Hf4InPtN2 (P-6m2)

This crystal was built from Hf4InSnN2 (P-6m2) by replacing Sn by Pt.

We optimised the atoms and lattice with plane-wave r2SCAN, keeping the symmetry. For comparison we relaxed it with the hybrid HSE06, PBEsol and the machine-learned potential PET-OMat-S.

Computing times, on virtual CPUs of a shared AMD EPYC server
Method | k-points | One run
r2SCAN | 15×15×3 | 91 s on 1 CPU
PBEsol | 15×15×3 | 56 s on 1 CPU
r2SCAN+SOC | 15×15×3 | 1.9 min on 2 CPUs
HSE06 | 12×12×3 | 54 s on 8 CPUs
HSEsol | 12×12×3 | 53 s on 8 CPUs
PET-OMat-S | n/a | under 1 s on 1 CPU
One run is the wall time to compute the 8-atom cell from scratch, at fixed geometry with those k-points, plus any analysis of its bands, orbitals and charges, which differs between methods.

HSE06 tends to make a metal's bands too wide and its moments too large, so a GGA is often nearer to measurement. The density of states is a broadened average over interpolated bands, and can be 20% or more from the value at the Fermi level itself.

data_Hf4InPtN2
_symmetry_space_group_name_H-M 'P-6m2'
_symmetry_Int_Tables_number 187
_cell_length_a 3.23
_cell_length_b 3.23
_cell_length_c 14.178
_cell_angle_alpha 90
_cell_angle_beta 90
_cell_angle_gamma 120
loop_
_atom_site_label
_atom_site_fract_x
_atom_site_fract_y
_atom_site_fract_z
N1 0.3333 0.6667 0.262
In1 0.6667 0.3333 0
Pt1 0 0 0.5
Hf1 0.6667 0.3333 0.351
Hf2 0 0 0.1726

Property | r2SCAN | HSE06 | PBEsol | PET-OMat-S
Formation energy (eV/atom) | −1.240 | −1.202 | −1.218 | −1.181
Volume per atom (Å³) | 16.01 | 16.00 | 15.69 | 16.14
Bulk modulus (GPa) | n/a | n/a | 179 | 160
Density of states at E_F (states/eV per atom) | 0.47 | 0.36 | 0.50 | n/a
Shear modulus (GPa) | n/a | n/a | 88 | 77
Debye temperature from elasticity (K) | n/a | n/a | 334 | 313
Highest phonon at Γ (cm⁻¹) | n/a | n/a | 521 | 499

It has no band gap in r2SCAN. It has none in HSE06 or HSEsol either.

At 0 K, PET-OMat-S finds no imaginary vibration in a supercell of 32 atoms.